Relaxed structures: InP

In InP, every In atom was replaced by Al or Ga. Each began in the structure of InP, and the atoms and the lattice relaxed within its symmetry.

InP (F-43m), relaxed in PBEsol+D3(BJ) (Quantum ESPRESSO):
{"group": "F-43m", "cell": {"a": 5.81}, "sites": [["In", "4a", 0, 0, 0], ["P", "4c", 0.25, 0.25, 0.25]]}

AlP (F-43m), relaxed in PBE+D3(BJ) (CP2K):
{"group": "F-43m", "cell": {"a": 5.447}, "sites": [["Al", "4a", 0, 0, 0], ["P", "4c", 0.25, 0.25, 0.25]]}

GaP (F-43m), relaxed in PBEsol+D3(BJ) (Quantum ESPRESSO):
{"group": "F-43m", "cell": {"a": 5.393}, "sites": [["Ga", "4a", 0, 0, 0], ["P", "4c", 0.25, 0.25, 0.25]]}

GaP (F-43m), relaxed in PBE+D3(BJ) (CP2K):
{"group": "F-43m", "cell": {"a": 5.453}, "sites": [["Ga", "4a", 0, 0, 0], ["P", "4c", 0.25, 0.25, 0.25]]}
